Relaxed structures: In3PAs2

One point defect at a time was put into strained In3PAs2: In-on-P antisite; As vacancy; As interstitial. The perfect cell has 30 atoms. Its lattice was held, and the atoms relaxed.

In3PAs2 (I-4m2), under -1.5% of biaxial strain in the (001) plane, relaxed in PBEsol (VASP):
{"group": "I-4m2", "cell": {"a": 4.198, "c": 18.325}, "sites": [["As", "4e", 0, 0, 0.3352], ["In", "2c", 0, 0.5, 0.25], ["In", "4f", 0, 0.5, 0.5795], ["P", "2a", 0, 0, 0]]}

A neutral In-on-P antisite in In3PAs2 (I-4m2), under -1.5% of biaxial strain in the (001) plane, 30-atom cell, relaxed in PBEsol (VASP):
{"group": "I-4", "cell": {"a": 9.386, "c": 18.325}, "sites": [["As", "4e", 0, 0, 0.3343], ["As", "8g", 0.0971, 0.7009, 0.8361], ["As", "8g", 0.1059, 0.7021, 0.1657], ["In", "2a", 0, 0, 0], ["In", "2d", 0, 0.5, 0.75], ["In", "4f", 0, 0.5, 0.0841], ["In", "8g", 0.0974, 0.1971, 0.2478], ["In", "8g", 0.1084, 0.1953, 0.5814], ["In", "8g", 0.1121, 0.224, 0.9235], ["P", "8g", 0.0794, 0.7034, 0.4974]]}

A neutral As vacancy in In3PAs2 (I-4m2), under -1.5% of biaxial strain in the (001) plane, 30-atom cell, spin-polarized, relaxed in PBEsol (VASP):
29
Lattice="-8.3954 4.1977 0 4.1977 8.3954 0 2.0988 -6.2965 -9.1625" pbc="T T T"
In -4.25 -2.138 -7.757
In 0.052 -2.059 -7.757
In 0 2.099 -7.72
In -4.163 2.045 -7.647
In 4.163 2.153 -7.647
As -4.213 -0.081 -6.109
As -0.037 -0.004 -6.128
As -4.198 4.198 -6.115
As 0.037 4.202 -6.128
As 4.213 4.279 -6.109
In 2.076 0.089 -4.561
In -2.076 4.109 -4.561
In -2.113 -0.473 -4.529
In 2.113 4.67 -4.529
In -2.099 8.395 -4.51
As -2.149 1.863 -3.091
As 2.149 2.334 -3.091
As -6.523 2.158 -2.959
As -1.872 6.238 -2.959
In -4.271 2.089 -1.493
In 0 2.099 -1.529
In -4.124 6.307 -1.493
In 0.434 6.286 -1.488
In 3.764 6.307 -1.488
P -0.077 0.023 -0.026
P -4.198 4.198 -0.029
P 0.077 4.175 -0.026
P -4.214 8.409 -0.014
P 0.016 8.381 -0.014

A neutral As interstitial in In3PAs2 (I-4m2), under -1.5% of biaxial strain in the (001) plane, 30-atom cell, spin-polarized, relaxed in PBEsol (VASP):
31
Lattice="-8.3954 4.1977 0 4.1977 8.3954 0 2.0988 -6.2965 -9.1625" pbc="T T T"
As -2.042 -3.416 -8.565
P -2.144 -1.126 -8.559
In 0.01 2.134 -7.808
In 4.118 2.121 -7.789
In -4.161 2.117 -7.743
In 0.233 -2.007 -7.591
In -4.442 -1.933 -7.537
As -4.209 4.232 -6.215
As -0.026 4.22 -6.198
As 4.223 4.187 -6.163
As 0.08 0.117 -6.122
As -4.295 0.152 -6.016
In -2.075 -0.057 -4.68
In -2.126 4.178 -4.665
In 2.089 4.235 -4.66
In 2.165 0.06 -4.584
In -2.181 8.406 -4.48
As -2.025 2.056 -3.167
As 2.094 2.159 -3.068
As -2.091 6.228 -3.059
As 2.13 6.295 -3.07
As -6.348 2.161 -3.038
In -4.144 1.817 -1.738
In -4.195 6.426 -1.566
In -0.008 2.08 -1.524
In 0.022 6.148 -1.546
In -4.208 10.575 -1.454
P 0.053 4.125 -0.051
P -0.028 8.205 -0.122
P -4.195 8.493 -0.053
P -0.053 0.057 -0.026
